Ni2Mn3GaO8 (P2/c)

The starting structure is that of Li2Mn3GaO8 (P2/c), with Li replaced by Ni.

VASP relaxed the atoms and the lattice in PBE+U, with PBE PAW potentials (O, Mn_pv, Ni_pv, Ga_d), a 520 eV cutoff, Gaussian smearing of 0.05 eV, U = 3.9 eV on Mn d, U = 6.2 eV on Ni d and 5×4×3 k-points along the computed cell's own vectors. The spins are collinear and spin–orbit coupling is left out, so no moment has an orbital part. An atom's moment is the part within a sphere round it, so the atoms' moments needn't add up to the cell's. In a test, such moments on V to Ni lay typically 0.2 to 0.4 μB from measured ordered moments. In a test, a search of spin orders like the one below ended with antiparallel spins for three in four known antiferromagnets, and with parallel ones for seven in eight ferromagnets.

Computing times, on virtual CPUs of a shared Intel Xeon server
Method | k-points | Work | Runs | Total CPU time
PBE+U (VASP) | 5×4×3 | 1 cell of 28 atoms, relaxed | 22 | 65 h
A total includes any relaxation, mostly from another method's geometry, and further runs for band edges, spin states, other properties or references, whose cells and meshes can differ.

The PBE+U formation energy is against the pure elements, each relaxed by the same method but with no U on Mn or Ni. It includes the fitted corrections of Wang et al. (2021) that the Materials Project uses: −0.687 eV for each O, −1.668 eV for each Mn and −2.541 eV for each Ni. In a test on known compounds, such values lay typically 0.05 eV per atom from measured enthalpies, and over 0.18 in one case of ten. It doesn't show whether the crystal is stable against other compounds.

Net spin moment of the 28-atom cell: PBE+U gives 16.00 μB
Formation energy: PBE+U gives −1.785 eV/atom
Volume: PBE+U gives 11.05 Å³ per atom

In PBE+U the state given has antiparallel spins that don't cancel, and a gap at the computed k-points. Its spins started with sizes of 5 μB on Mn and 1 μB on Ni. The crystal was first relaxed from a start with parallel spins, and two other patterns of signs were then tried at that geometry. The lower lay 30 meV per atom of Mn or Ni below the first state, so it was relaxed in its turn and is the one given. The first had parallel spins, with a net moment of 32.00 μB for this cell. An order that wasn't tried may lie lower. The relaxation kept the symmetry of the atoms and their starting spins. Any distortions of under 0.02 Å were then averaged out.

The crystal is monoclinic, P2/c (No. 13), with a = 6.127 Å, b = 6.121 Å, c = 10.193 Å, β = 126.0°. These and the sites are of the conventional cell, and the computed one has 28 atoms.

Element | Site | Position | Spin moment in PBE+U (μB)
O | 4g | 0.2551, 0.2248, 0.0167 | −0.04
O | 4g | 0.2202, 0.2776, 0.4903 | −0.02
O | 4g | 0.2187, 0.0220, 0.2352 | −0.04
O | 4g | 0.2370, 0.4810, 0.2393 | −0.04
Mn | 2a | 0, 0, 0 | 3.87
Mn | 2c | 0, 1/2, 0 | 3.88
Mn | 2f | 1/2, 0.2423, 1/4 | 3.86
Ni | 4g | 0.6200, 0.2470, 0.6250 | −1.79
Ga | 2e | 0, 0.2618, 1/4 | 0.02